Relaxed structures: Rb2CuAuCl6

Films of Rb2CuAuCl6 with (100) faces were cut to different thicknesses. Each has the bulk's composition, and bare surfaces. Indices refer to the conventional cell of the ordered crystal (I4/mmm). The in-plane lattice was held at the bulk's, and all atoms relaxed.

Rb2CuAuCl6 (I4/mmm), relaxed in HSE06:
{"group": "I4/mmm", "cell": {"a": 7.302, "c": 10.835}, "sites": [["Au", "2b", 0, 0, 0.5], ["Cl", "4e", 0, 0, 0.1988], ["Cl", "8h", 0.2239, 0.2239, 0.5], ["Cu", "2a", 0, 0, 0], ["Rb", "4d", 0, 0.5, 0.25]]}

Rb2CuAuCl6 (I4/mmm), relaxed in PBEsol:
{"group": "I4/mmm", "cell": {"a": 6.999, "c": 10.517}, "sites": [["Au", "2b", 0, 0, 0.5], ["Cl", "4e", 0, 0, 0.206], ["Cl", "8h", 0.2371, 0.2371, 0.5], ["Cu", "2a", 0, 0, 0], ["Rb", "4d", 0, 0.5, 0.25]]}

Rb2CuAuCl6 (I4/mmm), relaxed in r2SCAN+D3(BJ):
{"group": "I4/mmm", "cell": {"a": 7.005, "c": 10.509}, "sites": [["Au", "2b", 0, 0, 0.5], ["Cl", "4e", 0, 0, 0.2083], ["Cl", "8h", 0.2381, 0.2381, 0.5], ["Cu", "2a", 0, 0, 0], ["Rb", "4d", 0, 0.5, 0.25]]}

The (100) surface of Rb2CuAuCl6 (I4/mmm), 3.5 Å film, relaxed in HSE06:
10
Lattice="10.8356 0 0 0 7.3027 0 0 0 16.3185" pbc="T T F"
Cl 0 2.013 6.547
Cl 0 5.29 6.547
Rb 2.232 0 8.159
Rb 8.603 0 8.159
Au 0 3.651 8.159
Cl 3.32 3.651 8.159
Cu 5.418 3.651 8.159
Cl 7.515 3.651 8.159
Cl 0 2.013 9.771
Cl 0 5.29 9.771

The (100) surface of Rb2CuAuCl6 (I4/mmm), 3.5 Å film, relaxed in PBEsol:
10
Lattice="10.5174 0 0 0 6.9992 0 0 0 16.3185" pbc="T T F"
Cl 0 1.868 6.543
Cl 0 5.131 6.543
Rb 2.229 0 8.159
Rb 8.289 0 8.159
Au 0 3.5 8.159
Cl 3.193 3.5 8.159
Cu 5.259 3.5 8.159
Cl 7.325 3.5 8.159
Cl 0 1.868 9.775
Cl 0 5.131 9.775

The (100) surface of Rb2CuAuCl6 (I4/mmm), 3.5 Å film, relaxed in r2SCAN:
10
Lattice="10.6318 0 0 0 7.0766 0 0 0 16.3185" pbc="T T F"
Cl 0 1.898 6.534
Cl 0 5.179 6.534
Rb 2.261 0 8.159
Rb 8.371 0 8.159
Au 0 3.538 8.159
Cl 3.236 3.538 8.159
Cu 5.316 3.538 8.159
Cl 7.396 3.538 8.159
Cl 0 1.898 9.785
Cl 0 5.179 9.785

The (100) surface of Rb2CuAuCl6 (I4/mmm), 3.5 Å film, relaxed in r2SCAN+D3(BJ):
10
Lattice="10.5087 0 0 0 7.0055 0 0 0 16.3185" pbc="T T F"
Cl 0 1.865 6.531
Cl 0 5.14 6.531
Rb 2.263 0 8.159
Rb 8.246 0 8.159
Au 0 3.503 8.159
Cl 3.179 3.503 8.159
Cu 5.254 3.503 8.159
Cl 7.329 3.503 8.159
Cl 0 1.865 9.788
Cl 0 5.14 9.788

The (100) surface of Rb2CuAuCl6 (I4/mmm), 7.0 Å film, relaxed in HSE06:
20
Lattice="10.8356 0 0 0 7.3027 0 0 0 19.8182" pbc="T T F"
Cl 0 1.978 6.436
Cl 0 5.324 6.436
Au 0 3.651 8.013
Cl 3.298 3.651 8.091
Cl 7.538 3.651 8.091
Cu 5.418 3.651 8.161
Rb 2.391 0 8.275
Rb 8.445 0 8.275
Cl 0 2.046 9.68
Cl 0 5.257 9.68
Cl 5.418 1.605 10.138
Cl 5.418 5.697 10.138
Rb 3.027 3.651 11.543
Rb 7.808 3.651 11.543
Cu 0 0 11.657
Cl 2.12 0 11.727
Cl 8.715 0 11.727
Au 5.418 0 11.805
Cl 5.418 1.673 13.382
Cl 5.418 5.63 13.382

The (100) surface of Rb2CuAuCl6 (I4/mmm), 7.0 Å film, relaxed in PBEsol:
20
Lattice="10.5174 0 0 0 6.9992 0 0 0 19.8182" pbc="T T F"
Cl 0 1.797 6.565
Cl 0 5.202 6.565
Au 0 3.5 8.142
Cl 3.163 3.5 8.059
Cl 7.354 3.5 8.059
Rb 2.336 0 8.26
Rb 8.181 0 8.26
Cu 5.259 3.5 8.378
Cl 0 1.888 9.85
Cl 0 5.111 9.85
Cl 5.259 1.611 9.968
Cl 5.259 5.388 9.968
Cu 0 0 11.44
Rb 2.923 3.5 11.558
Rb 7.595 3.5 11.558
Au 5.259 0 11.676
Cl 2.095 0 11.76
Cl 8.422 0 11.76
Cl 5.259 1.702 13.253
Cl 5.259 5.297 13.253

The (100) surface of Rb2CuAuCl6 (I4/mmm), 7.0 Å film, relaxed in r2SCAN:
20
Lattice="10.6318 0 0 0 7.0766 0 0 0 19.8182" pbc="T T F"
Cl 0 1.828 6.541
Cl 0 5.248 6.541
Cl 3.206 3.538 8.039
Cl 7.426 3.538 8.039
Au 0 3.538 8.128
Rb 2.382 0 8.241
Rb 8.249 0 8.241
Cu 5.316 3.538 8.368
Cl 0 1.913 9.847
Cl 0 5.164 9.847
Cl 5.316 1.625 9.971
Cl 5.316 5.451 9.971
Cu 0 0 11.45
Rb 2.934 3.538 11.577
Rb 7.698 3.538 11.577
Au 5.316 0 11.69
Cl 2.11 0 11.779
Cl 8.522 0 11.779
Cl 5.316 1.71 13.277
Cl 5.316 5.367 13.277

The (100) surface of Rb2CuAuCl6 (I4/mmm), 7.0 Å film, relaxed in r2SCAN+D3(BJ):
20
Lattice="10.5087 0 0 0 7.0055 0 0 0 19.8182" pbc="T T F"
Cl 0 1.793 6.54
Cl 0 5.212 6.54
Cl 3.148 3.503 8.02
Cl 7.36 3.503 8.02
Au 0 3.503 8.126
Rb 2.383 0 8.244
Rb 8.126 0 8.244
Cu 5.254 3.503 8.355
Cl 0 1.884 9.849
Cl 0 5.122 9.849
Cl 5.254 1.619 9.969
Cl 5.254 5.387 9.969
Cu 0 0 11.463
Rb 2.872 3.503 11.574
Rb 7.637 3.503 11.574
Au 5.254 0 11.692
Cl 2.106 0 11.798
Cl 8.403 0 11.798
Cl 5.254 1.709 13.278
Cl 5.254 5.296 13.278

The (100) surface of Rb2CuAuCl6 (I4/mmm), 10.5 Å film, relaxed in HSE06:
30
Lattice="10.8356 0 0 0 7.3027 0 0 0 23.3178" pbc="T T F"
Cl 0 1.988 6.345
Cl 0 5.315 6.345
Au 0 3.651 7.923
Cl 3.291 3.651 8.026
Cl 7.545 3.651 8.026
Rb 2.438 0 8.181
Rb 8.398 0 8.181
Cu 5.418 3.651 8.163
Cl 0 2.037 9.581
Cl 0 5.265 9.581
Cl 5.418 1.635 10.011
Cl 5.418 5.668 10.011
Cu 0 0 11.659
Cl 2.145 0 11.659
Au 5.418 0 11.659
Cl 8.691 0 11.659
Rb 2.808 3.651 11.659
Rb 8.028 3.651 11.659
Cl 5.418 1.635 13.307
Cl 5.418 5.668 13.307
Cl 0 2.037 13.737
Cl 0 5.265 13.737
Rb 2.438 0 15.137
Rb 8.398 0 15.137
Cu 5.418 3.651 15.155
Cl 3.291 3.651 15.292
Cl 7.545 3.651 15.292
Au 0 3.651 15.395
Cl 0 1.988 16.973
Cl 0 5.315 16.973

The (100) surface of Rb2CuAuCl6 (I4/mmm), 10.5 Å film, relaxed in PBEsol:
30
Lattice="10.5174 0 0 0 6.9992 0 0 0 23.3178" pbc="T T F"
Cl 0 1.819 6.546
Cl 0 5.18 6.546
Cl 3.161 3.5 8.001
Cl 7.356 3.5 8.001
Au 0 3.5 8.125
Rb 2.39 0 8.231
Rb 8.127 0 8.231
Cu 5.259 3.5 8.387
Cl 0 1.879 9.805
Cl 0 5.12 9.805
Cl 5.259 1.657 9.967
Cl 5.259 5.342 9.967
Cu 0 0 11.659
Cl 2.152 0 11.659
Au 5.259 0 11.659
Cl 8.365 0 11.659
Rb 2.717 3.5 11.659
Rb 7.8 3.5 11.659
Cl 5.259 1.657 13.351
Cl 5.259 5.342 13.351
Cl 0 1.879 13.513
Cl 0 5.12 13.513
Cu 5.259 3.5 14.931
Rb 2.39 0 15.087
Rb 8.127 0 15.087
Au 0 3.5 15.193
Cl 3.161 3.5 15.316
Cl 7.356 3.5 15.316
Cl 0 1.819 16.772
Cl 0 5.18 16.772

The (100) surface of Rb2CuAuCl6 (I4/mmm), 10.5 Å film, relaxed in r2SCAN:
30
Lattice="10.6318 0 0 0 7.0766 0 0 0 23.3178" pbc="T T F"
Cl 0 1.852 6.487
Cl 0 5.224 6.487
Cl 3.202 3.538 7.973
Cl 7.43 3.538 7.973
Au 0 3.538 8.076
Rb 2.433 0 8.197
Rb 8.199 0 8.197
Cu 5.316 3.538 8.368
Cl 0 1.909 9.767
Cl 0 5.168 9.767
Cl 5.316 1.673 9.957
Cl 5.316 5.403 9.957
Cu 0 0 11.659
Cl 2.168 0 11.659
Au 5.316 0 11.659
Cl 8.464 0 11.659
Rb 2.724 3.538 11.659
Rb 7.908 3.538 11.659
Cl 5.316 1.673 13.361
Cl 5.316 5.403 13.361
Cl 0 1.909 13.551
Cl 0 5.168 13.551
Cu 5.316 3.538 14.95
Rb 2.433 0 15.121
Rb 8.199 0 15.121
Au 0 3.538 15.242
Cl 3.202 3.538 15.345
Cl 7.43 3.538 15.345
Cl 0 1.852 16.831
Cl 0 5.224 16.831

The (100) surface of Rb2CuAuCl6 (I4/mmm), 10.5 Å film, relaxed in r2SCAN+D3(BJ):
30
Lattice="10.5087 0 0 0 7.0055 0 0 0 23.3178" pbc="T T F"
Cl 0 1.816 6.513
Cl 0 5.19 6.513
Cl 3.146 3.503 7.955
Cl 7.363 3.503 7.955
Au 0 3.503 8.101
Rb 2.428 0 8.213
Rb 8.08 0 8.213
Cu 5.254 3.503 8.357
Cl 0 1.878 9.796
Cl 0 5.127 9.796
Cl 5.254 1.668 9.956
Cl 5.254 5.338 9.956
Cu 0 0 11.659
Cl 2.171 0 11.659
Au 5.254 0 11.659
Cl 8.337 0 11.659
Rb 2.681 3.503 11.659
Rb 7.828 3.503 11.659
Cl 5.254 1.668 13.362
Cl 5.254 5.338 13.362
Cl 0 1.878 13.522
Cl 0 5.127 13.522
Cu 5.254 3.503 14.96
Rb 2.428 0 15.105
Rb 8.08 0 15.105
Au 0 3.503 15.217
Cl 3.146 3.503 15.363
Cl 7.363 3.503 15.363
Cl 0 1.816 16.804
Cl 0 5.19 16.804

The (100) surface of Rb2CuAuCl6 (I4/mmm), 14.0 Å film, relaxed in HSE06:
40
Lattice="10.8356 0 0 0 7.3027 0 0 0 26.8174" pbc="T T F"
Cl 0 1.988 6.253
Cl 0 5.315 6.253
Au 0 3.651 7.831
Cl 3.292 3.651 7.971
Cl 7.543 3.651 7.971
Rb 2.429 0 8.116
Rb 8.407 0 8.116
Cu 5.418 3.651 8.113
Cl 0 2.039 9.488
Cl 0 5.263 9.488
Cl 5.418 1.628 9.939
Cl 5.418 5.675 9.939
Cu 0 0 11.643
Cl 2.151 0 11.561
Au 5.418 0 11.586
Cl 8.685 0 11.561
Rb 2.734 3.651 11.554
Rb 8.101 3.651 11.554
Cl 5.418 1.644 13.225
Cl 5.418 5.659 13.225
Cl 0 2.007 13.593
Cl 0 5.295 13.593
Au 0 3.651 15.232
Cu 5.418 3.651 15.175
Rb 2.683 0 15.263
Rb 8.152 0 15.263
Cl 3.267 3.651 15.256
Cl 7.568 3.651 15.256
Cl 0 2.024 16.879
Cl 0 5.279 16.879
Cl 5.418 1.612 17.329
Cl 5.418 5.691 17.329
Cu 0 0 18.704
Rb 2.989 3.651 18.701
Rb 7.846 3.651 18.701
Cl 2.125 0 18.847
Cl 8.71 0 18.847
Au 5.418 0 18.987
Cl 5.418 1.663 20.565
Cl 5.418 5.639 20.565

The (100) surface of Rb2CuAuCl6 (I4/mmm), 14.0 Å film, relaxed in PBEsol:
40
Lattice="10.5174 0 0 0 6.9992 0 0 0 26.8174" pbc="T T F"
Cl 0 1.818 6.529
Cl 0 5.182 6.529
Cl 3.166 3.5 8.02
Cl 7.351 3.5 8.02
Au 0 3.5 8.111
Rb 2.36 0 8.226
Rb 8.158 0 8.226
Cu 5.259 3.5 8.405
Cl 0 1.878 9.791
Cl 0 5.121 9.791
Cl 5.259 1.645 9.963
Cl 5.259 5.354 9.963
Cl 2.162 0 11.621
Au 5.259 0 11.647
Cl 8.355 0 11.621
Cu 0 0 11.696
Rb 2.637 3.5 11.66
Rb 7.881 3.5 11.66
Cl 5.259 1.673 13.313
Cl 5.259 5.326 13.313
Cl 0 1.827 13.504
Cl 0 5.172 13.504
Cu 5.259 3.5 15.121
Rb 2.622 0 15.157
Rb 7.895 0 15.157
Au 0 3.5 15.17
Cl 3.097 3.5 15.196
Cl 7.421 3.5 15.196
Cl 0 1.854 16.854
Cl 0 5.145 16.854
Cl 5.259 1.621 17.026
Cl 5.259 5.378 17.026
Cu 0 0 18.412
Rb 2.899 3.5 18.591
Rb 7.618 3.5 18.591
Au 5.259 0 18.707
Cl 2.093 0 18.798
Cl 8.425 0 18.798
Cl 5.259 1.682 20.289
Cl 5.259 5.317 20.289

The (100) surface of Rb2CuAuCl6 (I4/mmm), 14.0 Å film, relaxed in r2SCAN:
40
Lattice="10.6318 0 0 0 7.0766 0 0 0 26.8174" pbc="T T F"
Cl 0 1.851 6.456
Cl 0 5.225 6.456
Au 0 3.538 8.048
Cl 3.208 3.538 7.966
Cl 7.424 3.538 7.966
Rb 2.402 0 8.176
Rb 8.229 0 8.176
Cu 5.316 3.538 8.36
Cl 0 1.908 9.738
Cl 0 5.168 9.738
Cl 5.316 1.66 9.927
Cl 5.316 5.417 9.927
Cl 2.179 0 11.61
Au 5.316 0 11.621
Cl 8.452 0 11.61
Rb 2.656 3.538 11.647
Rb 7.976 3.538 11.647
Cu 0 0 11.697
Cl 5.316 1.684 13.299
Cl 5.316 5.392 13.299
Cl 0 1.854 13.518
Cl 0 5.223 13.518
Cu 5.316 3.538 15.121
Rb 2.66 0 15.171
Rb 7.972 0 15.171
Au 0 3.538 15.196
Cl 3.136 3.538 15.207
Cl 7.495 3.538 15.207
Cl 0 1.878 16.89
Cl 0 5.198 16.89
Cl 5.316 1.63 17.08
Cl 5.316 5.447 17.08
Cu 0 0 18.457
Rb 2.914 3.538 18.642
Rb 7.718 3.538 18.642
Au 5.316 0 18.77
Cl 2.108 0 18.852
Cl 8.524 0 18.852
Cl 5.316 1.687 20.361
Cl 5.316 5.389 20.361

The (100) surface of Rb2CuAuCl6 (I4/mmm), 14.0 Å film, relaxed in r2SCAN+D3(BJ):
40
Lattice="10.5087 0 0 0 7.0055 0 0 0 26.8174" pbc="T T F"
Cl 0 1.814 6.5
Cl 0 5.191 6.5
Cl 3.151 3.503 7.965
Cl 7.357 3.503 7.965
Au 0 3.503 8.091
Rb 2.4 0 8.209
Rb 8.109 0 8.209
Cu 5.254 3.503 8.366
Cl 0 1.877 9.785
Cl 0 5.129 9.785
Cl 5.254 1.657 9.941
Cl 5.254 5.349 9.941
Cl 2.184 0 11.625
Au 5.254 0 11.636
Cl 8.325 0 11.625
Cu 0 0 11.696
Rb 2.624 3.503 11.665
Rb 7.885 3.503 11.665
Cl 5.254 1.681 13.313
Cl 5.254 5.325 13.313
Cl 0 1.822 13.505
Cl 0 5.184 13.505
Cu 5.254 3.503 15.121
Rb 2.63 0 15.152
Rb 7.878 0 15.152
Au 0 3.503 15.182
Cl 3.07 3.503 15.192
Cl 7.438 3.503 15.192
Cl 0 1.846 16.876
Cl 0 5.159 16.876
Cl 5.254 1.626 17.032
Cl 5.254 5.38 17.032
Cu 0 0 18.452
Rb 2.854 3.503 18.609
Rb 7.654 3.503 18.609
Au 5.254 0 18.727
Cl 2.103 0 18.853
Cl 8.406 0 18.853
Cl 5.254 1.689 20.317
Cl 5.254 5.317 20.317
